Relaxed structures: CdHg2Te3

In CdHg2Te3, one Hg atom in 10 was replaced by Li or Ga. All runs used one cell of 30 atoms, in which the atoms and the lattice relaxed.

CdHg2Te3 (F222), relaxed in PBEsol:
{"group": "F222", "cell": {"a": 3.152, "b": 8.189, "c": 24.764}, "sites": [["Cd", "4c", 0.25, 0.25, 0.25], ["Hg", "8h", 0.25, 0.25, 0.5831], ["Te", "4a", 0, 0, 0], ["Te", "8g", 0, 0, 0.3294]]}

Li substituting for Hg in CdHg2Te3 (F222), 1 in 10, relaxed in PBEsol:
30
Lattice="-0.0065 -8.1608 0 -7.8942 -4.0869 0 0.0032 4.0804 -12.3136" pbc="T T T"
Te -4.735 -0.004 -12.294
Hg -5.612 -6.106 -10.297
Hg -3.863 -2.063 -10.297
Hg -0.791 -2.041 -10.292
Hg -7.078 -2.046 -10.247
Hg -2.391 2.038 -10.247
Te -6.315 -8.183 -8.109
Te -4.738 -4.084 -8.138
Te -1.572 -4.115 -8.094
Te -3.16 0.014 -8.109
Te -0.01 0.034 -8.094
Cd -7.121 -6.134 -6.17
Cd -3.971 -6.106 -6.161
Cd -5.505 -2.063 -6.161
Cd -2.355 -2.035 -6.17
Cd -0.794 -6.121 -6.045
Te -4.741 -8.165 -4.211
Te -6.337 -4.1 -4.186
Te -3.139 -4.068 -4.186
Te -7.875 -8.106 -4.131
Te -1.6 -0.062 -4.131
Hg -5.478 -6.109 -2.066
Hg -3.998 -2.06 -2.066
Li -0.791 -2.041 -2.051
Hg -7.132 -10.226 -2.029
Hg -2.35 -6.103 -2.029
Te -3.126 -8.214 -0.054
Te -6.356 -8.116 -0.054
Te -7.879 -4.18 -0.055
Te -1.597 -3.988 -0.055

Ga substituting for Hg in CdHg2Te3 (F222), 1 in 10, relaxed in PBEsol:
30
Lattice="0.004 -8.1758 0 -7.88 -4.0841 0 -0.002 4.0879 -12.3745" pbc="T T T"
Hg -5.577 -6.132 -10.338
Hg -7.061 -2.042 -10.305
Hg -3.878 -2.039 -10.338
Hg -0.787 -2.044 -10.332
Hg -2.397 2.047 -10.305
Te -4.727 -4.086 -8.157
Te -6.303 -8.181 -8.144
Te -7.875 -4.073 -8.13
Te -1.58 -4.098 -8.13
Te -3.152 0.01 -8.144
Cd -7.103 -6.138 -6.184
Cd -3.965 -6.137 -6.192
Cd -0.785 -6.131 -6.156
Cd -5.49 -2.034 -6.192
Cd -2.352 -2.033 -6.184
Te -7.866 -8.173 -4.202
Te -4.725 -8.174 -4.205
Te -6.315 -4.078 -4.221
Te -3.14 -4.093 -4.221
Te -1.589 0.002 -4.202
Hg -5.629 -6.108 -2.072
Hg -3.825 -2.063 -2.072
Hg -7.039 -10.236 -2.044
Hg -2.412 -6.111 -2.044
Ga -0.787 -2.044 -2.032
Te -6.308 -8.155 -0.033
Te -3.142 -8.192 -0.033
Te -4.727 -4.086 -0.019
Te -1.559 -4.046 -0.027
Te -0.016 -0.041 -0.027
